Relaxed structures: NbMoCN

In NbMoCN, every Mo atom was replaced by Ti or V. Each began in the structure of NbMoCN, and the atoms and the lattice relaxed within its symmetry.

NbMoCN (P-6m2), relaxed in optB88-vdW (VASP):
{"group": "P-6m2", "cell": {"a": 2.951, "c": 11.576}, "sites": [["C", "1e", "2/3", "1/3", 0], ["C", "1f", "2/3", "1/3", 0.5], ["Mo", "2g", 0, 0, 0.1212], ["N", "2h", "1/3", "2/3", 0.2425], ["Nb", "2g", 0, 0, 0.3734]]}

NbMoCN (P-6m2), relaxed in LAK (VASP):
{"group": "P-6m2", "cell": {"a": 2.978, "c": 11.611}, "sites": [["C", "1e", "2/3", "1/3", 0], ["C", "1f", "2/3", "1/3", 0.5], ["Mo", "2g", 0, 0, 0.1206], ["N", "2h", "1/3", "2/3", 0.2426], ["Nb", "2g", 0, 0, 0.374]]}

NbTiCN (P-6m2), relaxed in r2SCAN (our DFT code):
{"group": "P-6m2", "cell": {"a": 3.033, "c": 10.862}, "sites": [["C", "1e", "2/3", "1/3", 0], ["C", "1f", "2/3", "1/3", 0.5], ["N", "2h", "1/3", "2/3", 0.2393], ["Nb", "2g", 0, 0, 0.3696], ["Ti", "2g", 0, 0, 0.1193]]}

NbTiCN (P-6m2), relaxed in PBEsol (our DFT code):
{"group": "P-6m2", "cell": {"a": 3.002, "c": 10.858}, "sites": [["C", "1e", "2/3", "1/3", 0], ["C", "1f", "2/3", "1/3", 0.5], ["N", "2h", "1/3", "2/3", 0.2388], ["Nb", "2g", 0, 0, 0.3691], ["Ti", "2g", 0, 0, 0.1195]]}

NbTiCN (P-6m2), relaxed in optB88-vdW (VASP):
{"group": "P-6m2", "cell": {"a": 3.04, "c": 10.973}, "sites": [["C", "1e", "2/3", "1/3", 0], ["C", "1f", "2/3", "1/3", 0.5], ["N", "2h", "1/3", "2/3", 0.237], ["Nb", "2g", 0, 0, 0.3689], ["Ti", "2g", 0, 0, 0.1189]]}

NbTiCN (P-6m2), relaxed in LAK (VASP):
{"group": "P-6m2", "cell": {"a": 3.066, "c": 11.02}, "sites": [["C", "1e", "2/3", "1/3", 0], ["C", "1f", "2/3", "1/3", 0.5], ["N", "2h", "1/3", "2/3", 0.236], ["Nb", "2g", 0, 0, 0.3698], ["Ti", "2g", 0, 0, 0.1185]]}

NbVCN (P-6m2), spin-polarized, relaxed in r2SCAN (our DFT code):
{"group": "P-6m2", "cell": {"a": 2.945, "c": 10.89}, "sites": [["C", "1e", "2/3", "1/3", 0], ["C", "1f", "2/3", "1/3", 0.5], ["N", "2h", "1/3", "2/3", 0.2326], ["Nb", "2g", 0, 0, 0.3671], ["V", "2g", 0, 0, 0.1165]]}

NbVCN (P-6m2), spin-polarized, relaxed in PBEsol (our DFT code):
{"group": "P-6m2", "cell": {"a": 2.914, "c": 10.852}, "sites": [["C", "1e", "2/3", "1/3", 0], ["C", "1f", "2/3", "1/3", 0.5], ["N", "2h", "1/3", "2/3", 0.2307], ["Nb", "2g", 0, 0, 0.3666], ["V", "2g", 0, 0, 0.116]]}

NbVCN (P-6m2), spin-polarized, relaxed in optB88-vdW (VASP):
{"group": "P-6m2", "cell": {"a": 2.958, "c": 10.963}, "sites": [["C", "1e", "2/3", "1/3", 0], ["C", "1f", "2/3", "1/3", 0.5], ["N", "2h", "1/3", "2/3", 0.2296], ["Nb", "2g", 0, 0, 0.3664], ["V", "2g", 0, 0, 0.1154]]}

NbVCN (P-6m2), spin-polarized, relaxed in LAK (VASP):
{"group": "P-6m2", "cell": {"a": 2.98, "c": 11.06}, "sites": [["C", "1e", "2/3", "1/3", 0], ["C", "1f", "2/3", "1/3", 0.5], ["N", "2h", "1/3", "2/3", 0.2309], ["Nb", "2g", 0, 0, 0.3678], ["V", "2g", 0, 0, 0.1169]]}

NbTiCN (P-6m2), held on the lattice of NbMoCN, relaxed in r2SCAN (our DFT code):
{"group": "P-6m2", "cell": {"a": 2.938, "c": 11.476}, "sites": [["C", "1e", "2/3", "1/3", 0], ["C", "1f", "2/3", "1/3", 0.5], ["N", "2h", "1/3", "2/3", 0.2354], ["Nb", "2g", 0, 0, 0.3697], ["Ti", "2g", 0, 0, 0.119]]}

NbTiCN (P-6m2), held on the lattice of NbMoCN, relaxed in PBEsol (our DFT code):
{"group": "P-6m2", "cell": {"a": 2.912, "c": 11.449}, "sites": [["C", "1e", "2/3", "1/3", 0], ["C", "1f", "2/3", "1/3", 0.5], ["N", "2h", "1/3", "2/3", 0.2364], ["Nb", "2g", 0, 0, 0.3693], ["Ti", "2g", 0, 0, 0.1193]]}

NbTiCN (P-6m2), held on the lattice of NbMoCN, relaxed in optB88-vdW (VASP):
{"group": "P-6m2", "cell": {"a": 2.951, "c": 11.576}, "sites": [["C", "1e", "2/3", "1/3", 0], ["C", "1f", "2/3", "1/3", 0.5], ["N", "2h", "1/3", "2/3", 0.234], ["Nb", "2g", 0, 0, 0.3691], ["Ti", "2g", 0, 0, 0.1187]]}

NbTiCN (P-6m2), held on the lattice of NbMoCN, relaxed in LAK (VASP):
{"group": "P-6m2", "cell": {"a": 2.978, "c": 11.611}, "sites": [["C", "1e", "2/3", "1/3", 0], ["C", "1f", "2/3", "1/3", 0.5], ["N", "2h", "1/3", "2/3", 0.2321], ["Nb", "2g", 0, 0, 0.3701], ["Ti", "2g", 0, 0, 0.1186]]}
